Relaxed structures: Mo4S3Se5

One point defect at a time was put into Mo4S3Se5: S vacancy (site 1 of 3); S vacancy (site 3 of 3); S interstitial. The perfect cell has 36 atoms. Its lattice was held, and the atoms relaxed.

A neutral S vacancy (site 1 of 3) in Mo4S3Se5 (P3m1), 36-atom cell, relaxed in r2SCAN+D3(BJ) (VASP):
{"group": "P31m", "cell": {"a": 5.629, "c": 25.502}, "sites": [["Mo", "1a", 0, 0, 0.1265], ["Mo", "1a", 0, 0, 0.6215], ["Mo", "2b", "1/3", "2/3", 0.1266], ["Mo", "2b", "1/3", "2/3", 0.6214], ["Mo", "3c", 0, 0.6607, 0.3757], ["Mo", "3c", 0, 0.6667, 0.8784], ["S", "2b", "1/3", "2/3", 0.4351], ["S", "3c", 0, 0.6665, 0.0666], ["S", "3c", 0, 0.667, 0.1865], ["Se", "1a", 0, 0, 0.313], ["Se", "1a", 0, 0, 0.8126], ["Se", "1a", 0, 0, 0.9441], ["Se", "2b", "1/3", "2/3", 0.3089], ["Se", "2b", "1/3", "2/3", 0.8126], ["Se", "2b", "1/3", "2/3", 0.9441], ["Se", "3c", 0, 0.6665, 0.6871], ["Se", "3c", 0, 0.6671, 0.5557]]}

A neutral S vacancy (site 1 of 3) in Mo4S3Se5 (P3m1), 36-atom cell, relaxed in rev-vdW-DF2 (VASP):
{"group": "P31m", "cell": {"a": 5.629, "c": 25.544}, "sites": [["Mo", "1a", 0, 0, 0.1264], ["Mo", "1a", 0, 0, 0.6216], ["Mo", "2b", "1/3", "2/3", 0.1265], ["Mo", "2b", "1/3", "2/3", 0.6215], ["Mo", "3c", 0, 0.6605, 0.3756], ["Mo", "3c", 0, 0.6667, 0.8786], ["S", "2b", "1/3", "2/3", 0.4355], ["S", "3c", 0, 0.6665, 0.066], ["S", "3c", 0, 0.6671, 0.1869], ["Se", "1a", 0, 0, 0.3121], ["Se", "1a", 0, 0, 0.8121], ["Se", "1a", 0, 0, 0.9449], ["Se", "2b", "1/3", "2/3", 0.3082], ["Se", "2b", "1/3", "2/3", 0.8121], ["Se", "2b", "1/3", "2/3", 0.9449], ["Se", "3c", 0, 0.6666, 0.688], ["Se", "3c", 0, 0.6671, 0.5551]]}

A neutral S vacancy (site 3 of 3) in Mo4S3Se5 (P3m1), 36-atom cell, relaxed in r2SCAN+D3(BJ) (VASP):
{"group": "P31m", "cell": {"a": 5.629, "c": 25.502}, "sites": [["Mo", "1a", 0, 0, 0.3752], ["Mo", "1a", 0, 0, 0.8793], ["Mo", "2b", "1/3", "2/3", 0.375], ["Mo", "2b", "1/3", "2/3", 0.8794], ["Mo", "3c", 0, 0.3333, 0.6222], ["Mo", "3c", 0, 0.3395, 0.1259], ["S", "1a", 0, 0, 0.1819], ["S", "2b", "1/3", "2/3", 0.0659], ["S", "2b", "1/3", "2/3", 0.1867], ["S", "3c", 0, 0.3335, 0.4345], ["Se", "1a", 0, 0, 0.5565], ["Se", "1a", 0, 0, 0.6879], ["Se", "2b", "1/3", "2/3", 0.5565], ["Se", "2b", "1/3", "2/3", 0.6879], ["Se", "3c", 0, 0.3329, 0.9451], ["Se", "3c", 0, 0.3329, 0.3089], ["Se", "3c", 0, 0.3335, 0.8136]]}

A neutral S vacancy (site 3 of 3) in Mo4S3Se5 (P3m1), 36-atom cell, relaxed in rev-vdW-DF2 (VASP):
{"group": "P31m", "cell": {"a": 5.629, "c": 25.544}, "sites": [["Mo", "1a", 0, 0, 0.375], ["Mo", "1a", 0, 0, 0.8794], ["Mo", "2b", "1/3", "2/3", 0.3749], ["Mo", "2b", "1/3", "2/3", 0.8794], ["Mo", "3c", 0, 0.3333, 0.622], ["Mo", "3c", 0, 0.3393, 0.1263], ["S", "1a", 0, 0, 0.1831], ["S", "2b", "1/3", "2/3", 0.0659], ["S", "2b", "1/3", "2/3", 0.1874], ["S", "3c", 0, 0.3335, 0.4347], ["Se", "1a", 0, 0, 0.5556], ["Se", "1a", 0, 0, 0.6884], ["Se", "2b", "1/3", "2/3", 0.5556], ["Se", "2b", "1/3", "2/3", 0.6884], ["Se", "3c", 0, 0.3329, 0.308], ["Se", "3c", 0, 0.333, 0.9458], ["Se", "3c", 0, 0.3334, 0.813]]}

A neutral S interstitial in Mo4S3Se5 (P3m1), 36-atom cell, relaxed in r2SCAN+D3(BJ) (VASP):
37
Lattice="4.8749 2.8145 0 -4.8749 2.8145 0 0 0 25.5016" pbc="T T T"
S -3.211 3.702 1.925
S 0.04 3.704 1.925
S 3.288 3.704 1.924
Mo 0.035 1.829 3.442
Mo -1.59 4.644 3.442
Mo 1.66 4.644 3.443
S -3.218 3.708 4.959
S 0.031 3.707 4.959
S 3.282 3.707 4.959
Se -0.131 1.925 7.773
Se 3.119 1.925 7.773
Se 1.494 4.74 7.773
Mo 1.491 0.989 9.447
Mo -0.134 3.804 9.447
Mo 3.115 3.803 9.446
S -0.139 1.929 10.95
S 3.111 1.93 10.95
S 1.488 4.743 10.951
Se 1.358 1.065 13.734
Se -0.267 3.88 13.734
Se 2.984 3.879 13.778
Mo -0.23 2.031 15.412
Mo 2.978 1.958 15.412
Mo 1.318 4.841 15.413
Se 2.987 3.878 16.99
Se 1.351 1.07 17.114
Se -0.274 3.884 17.114
Se 2.219 4.321 19.4
Se 0.164 1.744 21.237
Se -1.452 4.575 21.237
S 1.8 4.563 21.55
Mo 0.132 3.603 22.945
Mo -3.078 3.672 22.945
Mo 3.456 3.607 22.961
Se 0.173 1.756 24.627
Se -1.458 4.561 24.627
Se 1.787 4.57 24.6

A neutral S interstitial in Mo4S3Se5 (P3m1), 36-atom cell, relaxed in rev-vdW-DF2 (VASP):
37
Lattice="4.8746 2.8143 0 -4.8746 2.8143 0 0 0 25.5439" pbc="T T T"
S -3.221 3.708 1.92
S 0.029 3.71 1.92
S 3.277 3.71 1.919
Mo 0.024 1.835 3.452
Mo -1.6 4.65 3.452
Mo 1.649 4.649 3.454
S -3.229 3.714 4.984
S 0.021 3.713 4.984
S 3.271 3.713 4.984
Se -0.121 1.92 7.761
Se 3.129 1.919 7.761
Se 1.503 4.734 7.761
Mo 1.5 0.983 9.456
Mo -0.124 3.798 9.456
Mo 3.125 3.798 9.455
S -0.13 1.923 10.974
S 3.121 1.925 10.974
S 1.498 4.737 10.975
Se 1.376 1.055 13.725
Se -0.249 3.869 13.725
Se 3.003 3.868 13.784
Mo 2.996 1.935 15.43
Mo -0.201 2.027 15.43
Mo 1.327 4.836 15.43
Se 3.006 3.866 17.01
Se 1.37 1.056 17.159
Se -0.253 3.874 17.159
Se 2.257 4.299 19.397
Se 0.14 1.757 21.266
Se -1.475 4.588 21.266
S 1.775 4.577 21.6
Mo 0.107 3.613 22.999
Mo 3.437 3.617 23.013
Mo -3.099 3.689 22.999
Se 0.151 1.768 24.703
Se -1.479 4.574 24.703
Se 1.765 4.582 24.671
